Relaxed structures from a DFT study of interstitial Cl in Y2O3 (Ia-3)

They can include metastable forms and reference structures, such as a clean host or a free molecule. Learned potentials proposed many of the starting structures, and made any amorphous part.

A periodic cell (ClO48Y32, charge +1), relaxed in r2SCAN:
81
Lattice="0 0 -10.6087 0 10.6087 0 10.6087 0 0" pbc="T T T"
Y 7.907 2.301 -10.57
Y 2.714 3.019 -10.575
Y 0.013 5.388 -10.569
Y 7.949 7.635 -10.601
Y 2.678 8.295 -10.603
Y 0.005 10.548 -10.574
O 3.835 1.383 -9.566
O 6.789 3.936 -9.56
O 1.504 6.708 -9.564
O 9.126 9.224 -9.567
O 9.579 1.499 -9.265
O 1.044 3.823 -9.265
O 6.353 6.805 -9.235
O 4.275 9.119 -9.238
O 6.68 1.047 -9.118
O 3.944 4.27 -9.119
O 9.234 6.372 -9.099
O 1.394 9.559 -9.106
Y 5.314 2.66 -8.318
Y 0.01 7.965 -8.309
Y 2.345 5.328 -7.976
Y 7.614 5.321 -7.966
Y 3.016 10.605 -7.971
Y 8.282 10.601 -7.977
Y 0.01 2.66 -7.649
Y 5.314 7.963 -7.618
O 1.395 1.069 -6.839
O 9.235 4.251 -6.822
O 3.943 6.363 -6.803
O 6.687 9.562 -6.803
O 4.313 1.486 -6.704
O 6.321 3.828 -6.699
O 1.066 6.844 -6.7
O 9.559 9.081 -6.704
O 9.081 1.339 -6.422
O 1.55 3.979 -6.423
O 6.809 6.686 -6.351
O 3.821 9.24 -6.351
Y 2.774 2.342 -5.402
Y 7.866 2.98 -5.389
Y 0.014 5.407 -5.397
Y 0.008 10.514 -5.408
Y 5.31 5.331 -5.299
Y 2.681 7.619 -5.307
Y 7.949 8.307 -5.307
Y 5.322 10.596 -5.299
O 6.809 1.383 -4.266
Cl 0.028 2.644 -4.282
O 3.824 3.936 -4.268
O 9.122 6.724 -4.26
O 1.508 9.2 -4.26
O 1.27 1.298 -4.068
O 9.383 4 -4.026
O 4.265 6.807 -3.92
O 6.366 9.119 -3.921
O 3.963 1.044 -3.822
O 6.672 4.275 -3.821
O 1.371 6.33 -3.836
O 9.26 9.599 -3.84
Y 5.315 2.659 -2.994
Y 0.01 7.965 -3.005
Y 7.632 0.01 -2.659
Y 2.997 5.309 -2.658
Y 8.261 5.377 -2.635
Y 2.368 10.554 -2.637
Y 5.315 7.964 -2.312
Y 10.605 2.674 -1.84
O 6.678 6.369 -1.49
O 3.95 9.559 -1.492
O 9.22 1.023 -1.426
O 6.352 1.494 -1.379
O 4.274 3.824 -1.38
O 1.402 4.307 -1.424
O 9.554 6.828 -1.374
O 1.075 9.107 -1.376
O 1.527 1.357 -0.995
O 9.085 3.977 -0.974
O 3.819 6.686 -1.049
O 6.81 9.241 -1.049
Y 5.31 5.321 -0.005
Y 5.316 10.606 -0.007

A periodic cell (ClO48Y32, charge +1), relaxed in HSE06:
81
Lattice="0 0 -10.6087 0 10.6087 0 10.6087 0 0" pbc="T T T"
O 1.42 6.703 -9.659
O 3.798 1.454 -9.602
O 6.745 3.918 -9.56
O 9.193 9.251 -9.56
O 1.046 3.862 -9.257
O 4.409 9.259 -9.283
O 9.532 1.538 -9.226
O 3.879 4.402 -9.182
O 6.437 6.827 -9.228
O 1.419 9.632 -9.192
O 9.244 6.38 -9.145
O 3.772 7.982 -8.974
Cl 6.548 0.859 -8.92
Y 0.069 7.96 -8.361
Y 5.12 2.929 -8.235
Y 3.007 0.054 -7.961
Y 7.648 5.33 -7.982
Y 2.312 5.413 -7.984
Y 8.61 10.52 -7.811
Y 0.047 2.714 -7.624
Y 5.423 7.943 -7.54
O 1.413 1.074 -6.815
O 9.261 4.286 -6.817
O 4.255 1.566 -6.7
O 6.365 3.863 -6.687
O 3.975 6.311 -6.739
O 1.094 6.838 -6.724
O 6.846 9.592 -6.749
O 9.719 9.092 -6.635
O 1.537 3.972 -6.387
O 3.903 9.288 -6.369
O 9.218 1.412 -6.305
O 6.866 6.697 -6.334
Y 0.08 0.04 -5.268
Y 5.368 0.056 -5.331
Y 2.684 2.362 -5.317
Y 8.001 3.04 -5.317
Y 0.04 5.347 -5.336
Y 5.35 5.346 -5.287
Y 2.708 7.648 -5.34
Y 8.012 8.33 -5.276
O 6.84 1.429 -4.266
O 3.854 3.954 -4.277
O 9.164 6.709 -4.272
O 1.538 9.264 -4.285
O 9.601 3.869 -3.953
O 4.296 6.831 -3.954
O 1.081 1.552 -3.947
O 1.418 6.391 -3.86
O 6.387 9.163 -3.94
O 3.97 1.084 -3.811
O 6.735 4.295 -3.817
O 9.265 9.606 -3.812
Y 5.337 2.727 -3.033
Y 0.025 7.979 -3.036
Y 7.649 0.045 -2.681
Y 2.286 0.054 -2.717
Y 3.015 5.333 -2.698
Y 8.329 5.364 -2.68
Y 0.025 2.709 -2.351
Y 5.33 7.967 -2.363
O 3.858 9.54 -1.603
O 9.241 1.126 -1.513
O 1.379 4.307 -1.535
O 6.706 6.413 -1.509
O 6.367 1.561 -1.386
O 4.282 3.865 -1.399
O 9.569 6.848 -1.403
O 0.978 9.203 -1.445
O 1.513 1.435 -1.086
O 9.114 3.967 -1.084
O 3.813 6.715 -1.139
O 6.738 9.32 -1.071
Y 5.112 0.101 -0.342
Y 8.02 2.416 -0.074
Y 2.544 8.264 -0.148
Y 0.022 0.069 -0.031
Y 2.637 3.074 -0.048
Y 10.594 5.341 -0.028
Y 5.302 5.417 -0.025
Y 7.968 7.684 -0.011

A periodic cell (ClO48Y32, charge -1), relaxed in HSE06:
81
Lattice="0 0 -10.6087 0 10.6087 0 10.6087 0 0" pbc="T T T"
Y 2.693 2.956 -10.572
Y 5.309 5.267 -10.574
Y 2.686 8.207 -10.598
Y 0.071 10.561 -10.557
Y 8.018 7.591 -10.538
Y 8.108 2.387 -10.441
Y 10.48 5.134 -10.412
O 3.915 1.303 -9.58
O 6.598 3.827 -9.624
O 1.515 6.627 -9.493
O 9.2 9.207 -9.517
O 4.428 8.979 -9.261
O 9.664 1.295 -9.157
O 1.216 3.756 -9.168
O 9.13 3.891 -9.163
O 6.41 6.705 -9.196
O 3.94 4.229 -9.073
O 1.552 9.49 -9.111
O 6.743 0.991 -9.041
O 9.26 6.517 -9
Y 5.324 2.621 -8.289
Y 0.083 7.947 -8.23
Y 3.327 10.404 -8.07
Y 7.726 5.152 -8.049
Y 2.346 5.253 -7.912
Y 8.372 10.563 -7.902
Y 10.343 2.914 -7.748
Y 5.42 7.824 -7.552
Cl 1.281 0.862 -7.021
O 4.245 1.41 -6.652
O 6.365 3.742 -6.659
O 3.973 6.289 -6.742
O 6.729 9.498 -6.742
O 1.109 6.764 -6.609
O 9.598 9.097 -6.56
O 9.177 4.38 -6.536
O 9.109 1.384 -6.277
O 1.481 3.864 -6.302
O 6.831 6.627 -6.273
O 3.913 9.141 -6.323
Y 5.359 5.261 -5.28
Y 2.692 7.579 -5.255
Y 5.367 10.565 -5.256
Y 2.735 2.333 -5.215
Y 7.981 3 -5.23
Y 0.048 5.271 -5.214
Y 7.972 8.212 -5.248
Y 10.442 10.546 -5.051
O 6.835 1.334 -4.197
O 3.844 3.889 -4.215
O 9.172 6.657 -4.175
O 1.477 9.204 -4.22
O 1.096 1.452 -3.927
O 9.624 3.765 -3.882
O 4.302 6.751 -3.888
O 6.379 9.082 -3.879
O 3.972 1.019 -3.772
O 6.7 4.226 -3.761
O 1.436 6.332 -3.736
O 9.218 9.47 -3.667
Y 5.364 2.617 -2.924
Y 0.038 7.864 -2.89
Y 3.016 5.261 -2.587
Y 8.33 5.271 -2.606
Y 2.359 10.56 -2.612
Y 7.64 10.601 -2.553
Y 0.041 2.631 -2.268
Y 5.351 7.907 -2.271
O 3.984 9.524 -1.471
O 9.308 0.993 -1.444
O 4.275 3.778 -1.359
O 1.402 4.204 -1.423
O 6.712 6.324 -1.448
O 6.399 1.463 -1.339
O 9.581 6.726 -1.289
O 1.114 9.054 -1.345
O 9.129 3.854 -1.183
O 1.561 1.324 -1.031
O 3.834 6.64 -1.042
O 6.858 9.192 -1.01
Y 5.429 10.591 -0.009

A periodic cell (ClO48Y32, net moment 1 μB), relaxed in HSE06:
81
Lattice="0 0 -10.6087 0 10.6087 0 10.6087 0 0" pbc="T T T"
Y 2.688 2.961 -10.559
Y 5.32 5.302 -10.582
Y 2.689 8.206 -10.595
Y 0.097 10.549 -10.558
Y 8.117 2.256 -10.537
Y 10.483 5.175 -10.458
Y 8.016 7.6 -10.531
O 3.925 1.314 -9.571
O 6.76 3.873 -9.59
O 1.517 6.614 -9.506
O 9.21 9.205 -9.514
O 4.424 8.989 -9.258
O 9.668 1.308 -9.179
O 1.12 3.77 -9.173
O 8.923 3.868 -9.176
O 6.406 6.722 -9.176
O 6.754 1 -9.063
O 3.987 4.204 -9.066
O 1.553 9.484 -9.107
O 9.267 6.49 -8.992
Y 5.351 2.591 -8.253
Y 0.091 7.941 -8.226
Y 3.32 10.411 -8.068
Y 2.342 5.249 -7.911
Y 7.7 5.274 -7.92
Y 8.374 10.557 -7.902
Y 10.305 2.893 -7.72
Y 5.396 7.849 -7.542
Cl 1.274 0.879 -7.032
O 4.26 1.426 -6.658
O 6.368 3.767 -6.65
O 3.965 6.288 -6.741
O 6.731 9.508 -6.745
O 1.113 6.749 -6.615
O 9.602 9.1 -6.568
O 9.184 4.389 -6.544
O 9.114 1.4 -6.292
O 1.465 3.847 -6.32
O 6.817 6.644 -6.254
O 3.905 9.152 -6.32
Y 5.336 5.267 -5.258
Y 2.688 7.582 -5.252
Y 5.366 10.567 -5.253
Y 2.735 2.34 -5.21
Y 7.975 3 -5.215
Y 0.058 5.269 -5.204
Y 7.982 8.227 -5.24
Y 10.453 10.545 -5.054
O 6.835 1.338 -4.197
O 3.835 3.894 -4.197
O 9.17 6.652 -4.173
O 1.475 9.205 -4.222
O 1.102 1.453 -3.933
O 9.622 3.764 -3.879
O 4.296 6.755 -3.877
O 6.381 9.084 -3.88
O 3.974 1.022 -3.775
O 6.694 4.227 -3.753
O 1.436 6.332 -3.73
O 9.223 9.47 -3.678
Y 5.357 2.616 -2.921
Y 0.04 7.869 -2.894
Y 3.017 5.266 -2.576
Y 8.331 5.263 -2.602
Y 2.364 10.56 -2.616
Y 7.642 10.582 -2.578
Y 0.056 2.629 -2.274
Y 5.358 7.91 -2.273
O 9.32 0.971 -1.459
O 3.987 9.519 -1.473
O 1.403 4.216 -1.412
O 6.72 6.322 -1.433
O 6.415 1.458 -1.337
O 4.292 3.78 -1.332
O 9.581 6.727 -1.286
O 1.122 9.051 -1.345
O 9.143 3.838 -1.166
O 1.573 1.331 -1.027
O 3.863 6.633 -1.018
O 6.861 9.194 -1.012
Y 5.411 10.577 -0.014

A periodic cell (ClO48Y32, net moment 1 μB), relaxed in HSE06:
81
Lattice="0 0 -10.6087 0 10.6087 0 10.6087 0 0" pbc="T T T"
Y 5.214 5.553 -10.551
Y 2.67 8.252 -10.607
O 1.345 6.74 -9.67
O 3.809 1.487 -9.606
O 9.194 9.271 -9.556
O 6.737 3.955 -9.545
O 1.044 3.886 -9.262
O 4.337 9.273 -9.326
O 9.542 1.549 -9.225
O 3.854 4.358 -9.164
O 6.551 6.869 -9.229
O 3.931 7.015 -9.189
O 9.259 6.373 -9.143
O 1.426 9.609 -9.136
Cl 6.571 0.915 -8.909
Y 0.04 7.965 -8.354
Y 5.13 2.946 -8.23
Y 3.041 0.066 -7.996
Y 7.66 5.355 -7.982
Y 2.336 5.485 -8.023
Y 8.606 10.533 -7.805
Y 5.302 7.925 -7.665
Y 0.062 2.73 -7.626
O 1.42 1.088 -6.813
O 9.266 4.294 -6.809
O 6.823 9.611 -6.775
O 4.268 1.571 -6.696
O 6.37 3.88 -6.676
O 3.942 6.306 -6.67
O 1.088 6.86 -6.722
O 9.697 9.104 -6.624
O 1.541 3.989 -6.384
O 6.826 6.726 -6.364
O 3.878 9.271 -6.41
O 9.22 1.423 -6.297
Y 0.087 0.047 -5.267
Y 5.366 0.053 -5.349
Y 2.686 2.369 -5.317
Y 7.997 3.049 -5.314
Y 0.041 5.358 -5.336
Y 5.354 5.369 -5.283
Y 2.704 7.654 -5.323
Y 7.979 8.334 -5.299
O 6.829 1.436 -4.268
O 3.862 3.955 -4.276
O 9.148 6.723 -4.277
O 1.538 9.276 -4.266
O 4.302 6.848 -3.966
O 6.384 9.181 -3.952
O 1.083 1.552 -3.938
O 9.598 3.875 -3.949
O 1.405 6.404 -3.862
O 3.967 1.085 -3.813
O 6.729 4.295 -3.809
O 9.266 9.617 -3.805
Y 5.326 2.733 -3.003
Y 0.032 7.996 -3.012
Y 2.3 0.045 -2.684
Y 7.644 0.059 -2.673
Y 3.011 5.341 -2.707
Y 8.307 5.38 -2.677
Y 5.321 7.985 -2.38
Y 0.024 2.712 -2.347
O 3.878 9.555 -1.595
O 9.251 1.122 -1.499
O 1.371 4.31 -1.544
O 6.687 6.438 -1.5
O 6.381 1.573 -1.369
O 4.267 3.901 -1.388
O 9.565 6.848 -1.417
O 1.024 9.185 -1.403
O 3.789 6.751 -1.24
O 1.513 1.435 -1.072
O 9.108 3.979 -1.096
O 6.761 9.324 -1.079
Y 5.114 0.058 -0.272
Y 8.013 2.446 -0.073
Y 2.644 3.087 -0.051
Y 0.044 0.053 -0.02
Y 10.59 5.351 -0.033
Y 7.986 7.7 -0.026

A periodic cell (ClO48Y32, charge +1), relaxed in DD-RSH-CAM:
81
Lattice="0 0 -10.6087 0 10.6087 0 10.6087 0 0" pbc="T T T"
O 1.416 6.705 -9.656
O 3.799 1.461 -9.602
O 6.741 3.919 -9.559
O 9.2 9.248 -9.554
O 1.051 3.866 -9.251
O 4.399 9.272 -9.274
O 9.535 1.527 -9.229
O 3.879 4.395 -9.179
O 9.241 6.381 -9.151
O 6.439 6.82 -9.229
O 1.42 9.628 -9.198
O 3.779 8.015 -8.977
Cl 6.551 0.865 -8.918
Y 0.07 7.958 -8.363
Y 5.122 2.929 -8.233
Y 3.009 0.056 -7.962
Y 7.649 5.329 -7.983
Y 2.313 5.412 -7.988
Y 8.61 10.519 -7.81
Y 0.043 2.711 -7.624
Y 5.418 7.942 -7.544
O 1.417 1.077 -6.808
O 9.258 4.282 -6.81
O 4.245 1.568 -6.702
O 6.362 3.876 -6.691
O 3.97 6.318 -6.735
O 1.097 6.829 -6.728
O 6.849 9.585 -6.742
O 9.715 9.098 -6.639
O 1.528 3.969 -6.392
O 3.911 9.287 -6.369
O 9.223 1.412 -6.31
O 6.858 6.701 -6.341
Y 0.08 0.041 -5.268
Y 5.369 0.058 -5.332
Y 2.681 2.363 -5.313
Y 8 3.042 -5.32
Y 0.039 5.346 -5.332
Y 5.35 5.35 -5.288
Y 2.708 7.645 -5.34
Y 8.009 8.327 -5.274
O 6.835 1.432 -4.263
O 3.863 3.953 -4.276
O 9.167 6.711 -4.269
O 1.531 9.262 -4.28
O 9.595 3.871 -3.95
O 4.292 6.827 -3.95
O 1.082 1.541 -3.942
O 1.42 6.396 -3.865
O 6.389 9.171 -3.938
O 3.966 1.087 -3.819
O 6.736 4.29 -3.825
O 9.262 9.602 -3.818
Y 5.335 2.724 -3.033
Y 0.021 7.979 -3.036
Y 7.649 0.044 -2.68
Y 2.288 0.052 -2.715
Y 3.016 5.331 -2.7
Y 8.329 5.364 -2.684
Y 5.33 7.967 -2.365
Y 0.029 2.71 -2.349
O 3.858 9.54 -1.594
O 9.239 1.13 -1.508
O 1.38 4.306 -1.53
O 6.707 6.417 -1.501
O 6.37 1.551 -1.388
O 4.28 3.871 -1.404
O 9.567 6.837 -1.405
O 0.987 9.201 -1.449
O 1.507 1.436 -1.089
O 9.121 3.967 -1.089
O 3.819 6.717 -1.142
O 6.732 9.315 -1.075
Y 5.116 0.096 -0.338
Y 8.028 2.42 -0.079
Y 2.636 3.077 -0.051
Y 2.545 8.261 -0.143
Y 0.026 0.063 -0.033
Y 10.596 5.338 -0.026
Y 5.298 5.412 -0.024
Y 7.973 7.68 -0.008

A periodic cell (ClO48Y32, net moment 1 μB), relaxed in DD-RSH-CAM:
81
Lattice="0 0 -10.6087 0 10.6087 0 10.6087 0 0" pbc="T T T"
Y 5.227 5.534 -10.567
Y 2.674 8.258 -10.602
O 1.352 6.737 -9.656
O 3.814 1.502 -9.604
O 9.201 9.264 -9.551
O 6.737 3.952 -9.544
O 1.045 3.89 -9.255
O 4.321 9.282 -9.326
O 9.544 1.54 -9.224
O 3.853 4.366 -9.165
O 6.543 6.859 -9.236
O 3.936 6.984 -9.194
O 9.257 6.378 -9.149
O 1.428 9.606 -9.144
Cl 6.579 0.924 -8.905
Y 0.045 7.965 -8.355
Y 5.129 2.952 -8.235
Y 3.048 0.068 -8.005
Y 7.654 5.359 -7.983
Y 2.32 5.466 -8.007
Y 8.617 10.532 -7.802
Y 5.3 7.939 -7.672
Y 0.058 2.727 -7.62
O 1.423 1.09 -6.807
O 9.26 4.294 -6.802
O 6.832 9.612 -6.767
O 4.264 1.574 -6.702
O 6.366 3.894 -6.681
O 3.936 6.314 -6.675
O 1.087 6.848 -6.723
O 9.698 9.108 -6.625
O 1.526 3.98 -6.378
O 6.815 6.737 -6.372
O 3.885 9.271 -6.415
O 9.227 1.424 -6.299
Y 5.367 0.055 -5.354
Y 0.089 0.047 -5.266
Y 2.686 2.363 -5.316
Y 7.992 3.054 -5.315
Y 0.037 5.357 -5.33
Y 5.348 5.375 -5.288
Y 2.702 7.654 -5.326
Y 7.977 8.338 -5.297
O 6.821 1.442 -4.266
O 3.865 3.956 -4.275
O 9.153 6.728 -4.273
O 1.532 9.275 -4.261
O 4.295 6.843 -3.963
O 6.384 9.19 -3.951
O 1.086 1.544 -3.933
O 9.592 3.879 -3.944
O 1.407 6.408 -3.867
O 3.964 1.088 -3.825
O 6.728 4.296 -3.816
O 9.262 9.615 -3.81
Y 5.322 2.731 -3.007
Y 0.03 7.999 -3.013
Y 2.302 0.045 -2.683
Y 7.636 0.058 -2.672
Y 3.015 5.344 -2.705
Y 8.312 5.38 -2.679
Y 5.321 7.986 -2.381
Y 0.028 2.713 -2.345
O 3.877 9.555 -1.587
O 9.249 1.127 -1.496
O 1.375 4.309 -1.535
O 6.691 6.44 -1.499
O 6.384 1.568 -1.372
O 4.261 3.906 -1.395
O 9.565 6.841 -1.419
O 1.031 9.19 -1.405
O 3.802 6.75 -1.233
O 1.506 1.437 -1.074
O 9.116 3.976 -1.097
O 6.755 9.316 -1.086
Y 5.114 0.045 -0.255
Y 8.021 2.443 -0.079
Y 0.044 0.05 -0.022
Y 2.645 3.09 -0.05
Y 10.594 5.355 -0.03
Y 7.985 7.694 -0.028

A periodic cell (ClO48Y32, charge -1), relaxed in DD-RSH-CAM:
81
Lattice="0 0 -10.6087 0 10.6087 0 10.6087 0 0" pbc="T T T"
Y 2.691 2.958 -10.572
Y 5.311 5.268 -10.57
Y 2.686 8.212 -10.597
Y 0.068 10.563 -10.556
Y 8.017 7.592 -10.54
Y 8.11 2.394 -10.437
Y 10.48 5.136 -10.414
O 3.926 1.306 -9.574
O 6.597 3.828 -9.618
O 1.511 6.629 -9.487
O 9.207 9.205 -9.511
O 4.426 8.991 -9.254
O 9.655 1.292 -9.158
O 1.213 3.77 -9.171
O 9.133 3.892 -9.162
O 6.417 6.699 -9.19
O 3.937 4.223 -9.082
O 1.555 9.487 -9.12
O 6.749 0.998 -9.048
O 9.262 6.517 -9.013
Y 5.326 2.623 -8.289
Y 0.084 7.945 -8.235
Y 3.328 10.406 -8.067
Y 7.733 5.152 -8.05
Y 2.349 5.253 -7.913
Y 8.372 10.564 -7.9
Y 10.346 2.908 -7.756
Y 5.42 7.823 -7.548
Cl 1.283 0.863 -7.022
O 4.247 1.405 -6.651
O 6.375 3.751 -6.663
O 3.973 6.289 -6.733
O 6.731 9.495 -6.733
O 1.11 6.755 -6.614
O 9.589 9.1 -6.562
O 9.181 4.368 -6.54
O 9.108 1.384 -6.28
O 1.481 3.866 -6.305
O 6.822 6.635 -6.267
O 3.92 9.136 -6.328
Y 5.36 5.26 -5.279
Y 2.692 7.573 -5.257
Y 5.365 10.562 -5.254
Y 2.737 2.331 -5.211
Y 7.984 2.998 -5.231
Y 0.047 5.266 -5.217
Y 7.968 8.218 -5.244
Y 10.445 10.541 -5.056
O 6.825 1.337 -4.193
O 3.851 3.882 -4.213
O 9.178 6.659 -4.173
O 1.469 9.196 -4.212
O 1.098 1.442 -3.926
O 9.619 3.776 -3.878
O 4.298 6.743 -3.883
O 6.38 9.089 -3.872
O 3.966 1.023 -3.777
O 6.705 4.22 -3.768
O 1.437 6.332 -3.741
O 9.218 9.474 -3.678
Y 5.362 2.616 -2.926
Y 0.038 7.864 -2.894
Y 3.019 5.259 -2.587
Y 8.332 5.272 -2.605
Y 2.352 10.56 -2.61
Y 7.64 10.602 -2.553
Y 0.039 2.631 -2.271
Y 5.35 7.907 -2.266
O 3.978 9.52 -1.464
O 9.305 0.999 -1.436
O 4.274 3.786 -1.36
O 1.405 4.195 -1.421
O 6.714 6.327 -1.441
O 6.396 1.453 -1.347
O 9.574 6.722 -1.293
O 1.114 9.059 -1.347
O 9.137 3.857 -1.181
O 1.551 1.327 -1.033
O 3.839 6.642 -1.043
O 6.85 9.193 -1.014
Y 5.429 10.593 -0.01

A periodic cell (ClO48Y32, net moment 1 μB), relaxed in DD-RSH-CAM:
81
Lattice="0 0 -10.6087 0 10.6087 0 10.6087 0 0" pbc="T T T"
Y 2.685 2.961 -10.56
Y 5.334 5.288 -10.571
Y 2.693 8.211 -10.594
Y 0.092 10.551 -10.554
Y 8.106 2.261 -10.535
Y 10.487 5.182 -10.466
Y 8.017 7.593 -10.531
O 3.939 1.317 -9.569
O 6.775 3.871 -9.581
O 1.51 6.62 -9.503
O 9.215 9.2 -9.508
O 4.423 9.004 -9.251
O 9.656 1.309 -9.18
O 1.108 3.786 -9.175
O 8.921 3.87 -9.176
O 6.41 6.722 -9.167
O 6.757 0.999 -9.071
O 3.97 4.201 -9.076
O 1.56 9.483 -9.119
O 9.273 6.489 -8.999
Y 5.36 2.605 -8.266
Y 0.093 7.946 -8.23
Y 3.324 10.42 -8.068
Y 2.336 5.25 -7.908
Y 7.696 5.272 -7.923
Y 8.374 10.557 -7.903
Y 10.31 2.883 -7.718
Y 5.394 7.85 -7.537
Cl 1.28 0.88 -7.034
O 4.27 1.425 -6.662
O 3.962 6.289 -6.73
O 6.732 9.505 -6.735
O 6.374 3.779 -6.65
O 9.188 4.375 -6.55
O 1.112 6.744 -6.616
O 9.59 9.102 -6.566
O 9.113 1.401 -6.297
O 1.461 3.848 -6.319
O 6.811 6.646 -6.259
O 3.911 9.149 -6.326
Y 5.337 5.266 -5.255
Y 2.687 7.577 -5.253
Y 5.362 10.566 -5.251
Y 2.738 2.333 -5.212
Y 7.974 2.998 -5.217
Y 0.057 5.266 -5.204
Y 7.972 8.229 -5.237
Y 10.461 10.541 -5.061
O 6.827 1.339 -4.192
O 3.842 3.883 -4.199
O 9.175 6.655 -4.173
O 1.465 9.197 -4.212
O 1.105 1.446 -3.928
O 9.615 3.774 -3.875
O 4.292 6.747 -3.873
O 6.381 9.09 -3.873
O 3.968 1.028 -3.779
O 6.7 4.22 -3.758
O 1.44 6.331 -3.733
O 9.221 9.475 -3.692
Y 5.358 2.615 -2.922
Y 0.038 7.869 -2.899
Y 3.027 5.263 -2.576
Y 8.332 5.264 -2.602
Y 2.359 10.559 -2.614
Y 7.637 10.579 -2.575
Y 0.057 2.632 -2.272
Y 5.357 7.907 -2.267
O 9.312 0.981 -1.451
O 3.982 9.513 -1.467
O 1.41 4.214 -1.408
O 6.722 6.323 -1.425
O 6.417 1.449 -1.344
O 4.291 3.784 -1.333
O 9.579 6.722 -1.291
O 1.121 9.055 -1.346
O 9.153 3.841 -1.166
O 1.561 1.332 -1.029
O 3.87 6.63 -1.015
O 6.855 9.188 -1.013
Y 5.414 10.579 -0.018
